Relaxed structures: PbSnO3

Films of PbSnO3 with (11-20) faces were cut to different thicknesses. Each has the bulk's composition, and bare surfaces. Indices refer to the conventional cell of the ordered crystal (R-3). The in-plane lattice was held at the bulk's, and all atoms relaxed.

PbSnO3 (R-3), relaxed in r2SCAN:
{"group": "R-3", "cell": {"a": 5.431, "c": 20.448}, "sites": [["O", "18f", 0.0007, 0.3623, 0.9451], ["Pb", "6c", 0, 0, 0.1095], ["Sn", "6c", 0, 0, 0.3337]]}

PbSnO3 (R-3), relaxed in PBEsol:
{"group": "R-3", "cell": {"a": 5.466, "c": 19.309}, "sites": [["O", "18f", 0.0018, 0.3661, 0.9413], ["Pb", "6c", 0, 0, 0.1149], ["Sn", "6c", 0, 0, 0.3342]]}

PbSnO3 (R-3), relaxed in r2SCAN+rVV10:
{"group": "R-3", "cell": {"a": 5.434, "c": 19.223}, "sites": [["O", "18f", 0.0015, 0.3646, 0.9415], ["Pb", "6c", 0, 0, 0.1163], ["Sn", "6c", 0, 0, 0.3342]]}

PbSnO3 (R-3), relaxed in HSE06 (doubtful: it relaxed to a cell whose proportions differ from the given one's by over 8%):
{"group": "R-3", "cell": {"a": 5.407, "c": 22.91}, "sites": [["O", "18f", 0.0001, 0.6402, 0.9513], ["Pb", "6c", 0, 0, 0.0977], ["Sn", "6c", 0, 0, 0.3334]]}

The (11-20) surface of PbSnO3 (R-3), 5.5 Å film, relaxed in r2SCAN:
20
Lattice="9.2575 -0.2935 0 -2.6713 7.0108 0 0 0 17.7438" pbc="T T F"
O 2.752 1.816 6.59
O 4.81 3.918 6.598
O -1.981 6.33 6.605
Pb 2.435 4.178 6.841
Pb 4.832 1.831 7.472
Sn 1.221 0.978 7.596
Sn 5.635 5.459 7.596
O 8.529 0.411 8.308
O 1.149 2.927 8.431
O 3.681 5.527 8.427
O 2.144 0.431 9.313
O 6.199 4.549 9.317
O 4.021 2.654 9.436
Sn 2.073 2.381 10.147
Sn 4.244 4.617 10.148
Pb 7.719 1.234 10.272
Pb -1.813 6.191 10.903
O 2.603 4.039 11.139
O 5.069 6.158 11.146
O 0.541 1.543 11.154

The (11-20) surface of PbSnO3 (R-3), 5.5 Å film, relaxed in PBEsol:
20
Lattice="9.0145 0.0008 0 -2.3863 6.7594 0 0 0 17.7438" pbc="T T F"
O 2.762 1.815 6.575
O 4.845 3.942 6.589
O -1.671 6.054 6.617
Pb 2.467 4.177 6.849
Pb 4.843 1.846 7.48
Sn 1.227 0.977 7.598
Sn 5.682 5.481 7.597
O 8.273 0.712 8.28
O 1.153 2.94 8.424
O 3.709 5.575 8.415
O 2.161 0.44 9.32
O 6.233 4.565 9.329
O 4.056 2.669 9.464
Sn 2.087 2.403 10.146
Sn 4.26 4.659 10.147
Pb 7.486 1.535 10.263
Pb -1.539 5.962 10.895
O 2.599 4.086 11.127
O 0.553 1.565 11.168
O 5.097 6.198 11.154

The (11-20) surface of PbSnO3 (R-3), 5.5 Å film, relaxed in r2SCAN+rVV10:
20
Lattice="8.9683 -0.0046 0 -2.378 6.726 0 0 0 17.7438" pbc="T T F"
O 2.65 1.921 6.565
O 4.709 4.016 6.571
O -1.77 6.128 6.568
Pb 2.341 4.266 6.932
Pb 4.773 1.892 7.358
Sn 1.164 1.034 7.588
Sn 5.588 5.508 7.586
O 8.212 0.723 8.357
O 1.124 2.946 8.514
O 3.669 5.557 8.504
O 2.171 0.415 9.229
O 6.216 4.525 9.24
O 4.051 2.633 9.387
Sn 2.131 2.327 10.156
Sn 4.298 4.574 10.158
Pb 7.491 1.464 10.386
Pb -1.424 5.821 10.812
O 0.645 1.44 11.179
O 2.687 3.959 11.176
O 5.177 6.067 11.173

The (11-20) surface of PbSnO3 (R-3), 5.5 Å film, relaxed in HSE06:
20
Lattice="9.8258 -0.8893 0 -3.2685 7.5771 0 0 0 17.7438" pbc="T T F"
O 2.759 1.795 6.606
O 4.811 3.888 6.61
O -2.586 6.905 6.607
Pb 2.446 4.15 6.825
Pb 4.825 1.82 7.494
Sn 1.229 0.964 7.603
Sn 5.618 5.432 7.604
O 9.11 -0.191 8.311
O 1.151 2.913 8.416
O 3.667 5.488 8.415
O 2.128 0.431 9.328
O 6.169 4.544 9.329
O 3.994 2.645 9.433
Sn 2.05 2.38 10.14
Sn 4.218 4.6 10.14
Pb 8.28 0.635 10.25
Pb -2.436 6.771 10.919
O 0.52 1.549 11.138
O 2.596 4.016 11.137
O 5.025 6.143 11.134

The (11-20) surface of PbSnO3 (R-3), 8.2 Å film, relaxed in r2SCAN:
30
Lattice="9.2575 -0.2935 0 -2.6713 7.0108 0 0 0 20.4768" pbc="T T F"
O 2.517 2.047 6.546
O 4.621 4.135 6.554
O -2.126 6.494 6.593
Pb 2.266 4.386 7.089
Pb 4.655 2 7.236
Sn 1.032 1.161 7.579
Sn 5.491 5.629 7.59
O 8.323 0.61 8.227
O 1.113 2.98 8.627
O 3.674 5.541 8.627
O 1.972 0.424 9.211
O 6.245 4.72 9.235
O 3.99 2.673 9.315
Sn 2.178 2.236 10.238
Sn 4.408 4.481 10.239
Pb -0.956 5.408 10.22
Pb 7.542 1.309 10.257
O 0.341 1.997 11.242
O 2.596 4.044 11.162
O 4.614 6.293 11.266
O 2.912 1.176 11.85
O 5.473 3.737 11.85
O -1.737 6.107 12.25
Sn 1.095 1.088 12.887
Sn 5.554 5.556 12.898
Pb 1.931 4.717 13.241
Pb 4.32 2.332 13.388
O 8.712 0.223 13.884
O 1.965 2.582 13.923
O 4.069 4.671 13.931

The (11-20) surface of PbSnO3 (R-3), 8.2 Å film, relaxed in PBEsol:
30
Lattice="9.0145 0.0008 0 -2.3863 6.7594 0 0 0 20.4768" pbc="T T F"
O 2.495 2.092 6.523
O 4.639 4.183 6.537
O -1.82 6.233 6.599
Pb 2.291 4.417 7.099
Pb 4.648 2.038 7.22
Sn 1.019 1.185 7.57
Sn 5.535 5.669 7.587
O 8.051 0.929 8.183
O 1.108 3.017 8.64
O 3.707 5.597 8.631
O 1.998 0.446 9.185
O 6.281 4.738 9.234
O 4.023 2.692 9.32
Sn 2.198 2.244 10.237
Sn 4.43 4.516 10.24
Pb -0.658 5.173 10.206
Pb 7.286 1.588 10.271
O 0.347 2.022 11.243
O 2.605 4.069 11.156
O 4.63 6.314 11.292
O 2.921 1.164 11.846
O 5.52 3.743 11.837
O -1.423 5.831 12.294
Sn 1.094 1.091 12.89
Sn 5.61 5.575 12.907
Pb 1.98 4.722 13.256
Pb 4.337 2.343 13.378
O 8.448 0.527 13.878
O 1.99 2.577 13.94
O 4.133 4.669 13.954

The (11-20) surface of PbSnO3 (R-3), 8.2 Å film, relaxed in r2SCAN+rVV10:
30
Lattice="8.9683 -0.0046 0 -2.378 6.726 0 0 0 20.4768" pbc="T T F"
O 2.483 2.092 6.542
O 4.601 4.164 6.568
O -1.817 6.204 6.617
Pb 2.251 4.421 7.106
Pb 4.632 2.017 7.221
Sn 1.011 1.187 7.572
Sn 5.494 5.646 7.599
O 8.014 0.923 8.198
O 1.105 3.006 8.646
O 3.675 5.573 8.647
O 1.985 0.447 9.179
O 6.242 4.731 9.242
O 3.998 2.683 9.314
Sn 2.188 2.229 10.234
Sn 4.402 4.493 10.243
Pb -0.63 5.14 10.198
Pb 7.22 1.582 10.279
O 0.348 1.99 11.234
O 2.592 4.039 11.163
O 4.605 6.274 11.298
O 2.916 1.149 11.829
O 5.485 3.715 11.831
O -1.424 5.798 12.278
Sn 1.096 1.076 12.878
Sn 5.579 5.534 12.904
Pb 1.959 4.705 13.255
Pb 4.339 2.301 13.37
O 8.407 0.517 13.86
O 1.989 2.558 13.909
O 4.108 4.629 13.935

The (11-20) surface of PbSnO3 (R-3), 8.2 Å film, relaxed in HSE06:
30
Lattice="9.8258 -0.8893 0 -3.2685 7.5771 0 0 0 20.4768" pbc="T T F"
O 2.558 1.98 6.561
O 4.638 4.081 6.562
O -2.713 7.038 6.594
Pb 2.281 4.325 7.079
Pb 4.675 1.966 7.265
Sn 1.075 1.107 7.591
Sn 5.486 5.578 7.592
O 8.931 -0.019 8.233
O 1.136 2.926 8.603
O 3.669 5.489 8.602
O 1.972 0.387 9.247
O 6.224 4.696 9.249
O 3.978 2.655 9.323
Pb 8.15 0.727 10.202
Sn 2.173 2.224 10.239
Sn 4.384 4.464 10.238
Pb -1.593 5.961 10.275
O 0.333 1.991 11.227
O 2.579 4.033 11.154
O 4.585 6.301 11.23
O 2.888 1.199 11.875
O 5.421 3.762 11.874
O -2.374 6.706 12.244
Sn 1.071 1.11 12.885
Sn 5.483 5.581 12.886
Pb 1.882 4.722 13.212
Pb 4.276 2.363 13.398
O 9.27 -0.35 13.883
O 1.92 2.607 13.915
O 3.999 4.708 13.916

The (11-20) surface of PbSnO3 (R-3), 10.9 Å film, relaxed in r2SCAN:
40
Lattice="9.2575 -0.2935 0 -2.6713 7.0108 0 0 0 23.2098" pbc="T T F"
O 2.559 2.007 6.571
O 4.639 4.106 6.573
O -2.083 6.442 6.645
Pb 2.274 4.357 7.061
Pb 4.679 1.989 7.319
Sn 1.064 1.133 7.597
Sn 5.493 5.612 7.599
O 8.351 0.588 8.232
O 1.086 2.971 8.598
O 3.652 5.575 8.588
O 1.991 0.449 9.261
O 6.188 4.713 9.273
O 3.958 2.713 9.361
Pb -1.017 5.417 10.201
Pb 7.623 1.299 10.265
Sn 2.133 2.3 10.254
Sn 4.321 4.553 10.252
O 2.445 4.184 11.044
O 0.366 1.972 11.279
O 4.629 6.313 11.286
O 2.927 1.387 11.931
O 5.25 3.763 11.924
O -1.824 6.185 12.166
Pb 4.928 1.766 12.944
Sn 1.16 1.059 12.956
Pb 1.639 4.952 13.008
Sn 5.559 5.523 12.958
O 8.593 0.352 13.848
O 1.302 2.909 13.948
O 3.691 5.363 13.937
O 2.207 0.388 14.612
O 6.228 4.501 14.621
O 4.199 2.477 14.978
Sn 2.229 2.226 15.613
Sn 4.387 4.464 15.611
Pb 7.871 1.076 15.891
Pb -1.652 6.012 16.149
O 0.734 1.351 16.639
O 2.705 3.928 16.565
O 5.24 5.97 16.637

The (11-20) surface of PbSnO3 (R-3), 10.9 Å film, relaxed in PBEsol:
40
Lattice="9.0145 0.0008 0 -2.3863 6.7594 0 0 0 23.2098" pbc="T T F"
O 2.536 2.051 6.541
O 4.649 4.159 6.544
O -1.776 6.177 6.653
Pb 2.292 4.388 7.07
Pb 4.672 2.031 7.297
Sn 1.053 1.156 7.581
Sn 5.528 5.653 7.585
O 8.076 0.911 8.169
O 1.07 3.003 8.605
O 3.678 5.643 8.583
O 2.012 0.475 9.235
O 6.211 4.737 9.262
O 3.981 2.744 9.352
Pb 7.39 1.586 10.249
Sn 2.152 2.316 10.25
Sn 4.333 4.598 10.247
Pb -0.729 5.181 10.165
O 2.446 4.219 11.025
O 0.374 1.997 11.282
O 4.652 6.353 11.302
O 2.94 1.383 11.927
O 5.291 3.788 11.908
O -1.518 5.921 12.185
Sn 1.162 1.064 12.96
Pb 4.938 1.795 12.961
Pb 1.657 4.958 13.045
Sn 5.609 5.543 12.963
O 8.348 0.636 13.858
O 3.732 5.403 13.948
O 1.302 2.905 13.974
O 2.244 0.377 14.605
O 6.265 4.497 14.627
O 4.252 2.47 15.041
Sn 2.261 2.224 15.629
Sn 4.414 4.487 15.625
Pb 7.657 1.35 15.913
Pb -1.364 5.751 16.14
O 2.704 3.963 16.557
O 0.778 1.329 16.669
O 5.294 5.981 16.666

The (11-20) surface of PbSnO3 (R-3), 10.9 Å film, relaxed in r2SCAN+rVV10:
40
Lattice="8.9683 -0.0046 0 -2.378 6.726 0 0 0 23.2098" pbc="T T F"
O 2.535 2.038 6.569
O 4.621 4.128 6.579
O -1.758 6.134 6.684
Pb 2.26 4.381 7.08
Pb 4.665 2 7.313
Sn 1.057 1.147 7.593
Sn 5.497 5.619 7.6
O 8.049 0.894 8.187
O 1.074 2.984 8.614
O 3.652 5.61 8.599
O 2.002 0.473 9.248
O 6.176 4.722 9.277
O 3.961 2.728 9.357
Pb 7.33 1.584 10.249
Pb -0.707 5.144 10.169
Sn 2.143 2.301 10.257
Sn 4.309 4.571 10.255
O 2.436 4.191 11.035
O 0.368 1.977 11.277
O 4.632 6.318 11.299
O 2.927 1.384 11.933
O 5.253 3.764 11.911
O -1.518 5.896 12.175
Sn 1.152 1.06 12.953
Pb 4.934 1.772 12.961
Pb 1.624 4.943 13.041
Sn 5.576 5.511 12.955
O 8.303 0.628 13.853
O 3.709 5.361 13.933
O 1.293 2.888 13.962
O 2.221 0.376 14.596
O 6.234 4.472 14.611
O 4.214 2.462 15.022
Sn 2.238 2.214 15.617
Sn 4.388 4.463 15.61
Pb 7.598 1.356 15.897
Pb -1.343 5.705 16.13
O 2.675 3.953 16.526
O 0.76 1.322 16.641
O 5.264 5.954 16.631

The (11-20) surface of PbSnO3 (R-3), 10.9 Å film, relaxed in HSE06:
40
Lattice="9.8258 -0.8893 0 -3.2685 7.5771 0 0 0 23.2098" pbc="T T F"
O 2.582 1.96 6.59
O 4.65 4.062 6.589
O -2.694 7.015 6.636
Pb 2.288 4.311 7.06
Pb 4.685 1.962 7.333
Sn 1.086 1.098 7.614
Sn 5.485 5.572 7.614
O 8.951 -0.037 8.272
O 1.113 2.931 8.587
O 3.651 5.515 8.584
O 1.992 0.414 9.283
O 6.185 4.684 9.286
O 3.954 2.682 9.372
Pb 8.202 0.699 10.267
Sn 2.13 2.278 10.255
Sn 4.319 4.516 10.254
Pb -1.628 5.974 10.253
O 2.449 4.156 11.045
O 0.366 1.956 11.27
O 4.611 6.283 11.27
O 2.913 1.388 11.94
O 5.225 3.748 11.939
O -2.439 6.765 12.165
Pb 4.902 1.755 12.942
Sn 1.149 1.065 12.955
Pb 1.638 4.947 12.957
Sn 5.517 5.516 12.956
O 9.151 -0.228 13.838
O 1.287 2.93 13.926
O 3.651 5.348 13.924
O 2.166 0.413 14.623
O 6.185 4.516 14.626
O 4.153 2.491 14.938
Sn 2.192 2.246 15.596
Sn 4.351 4.46 15.596
Pb 8.419 0.493 15.877
Pb -2.278 6.61 16.15
O 0.697 1.384 16.62
O 2.704 3.906 16.574
O 5.186 5.969 16.621
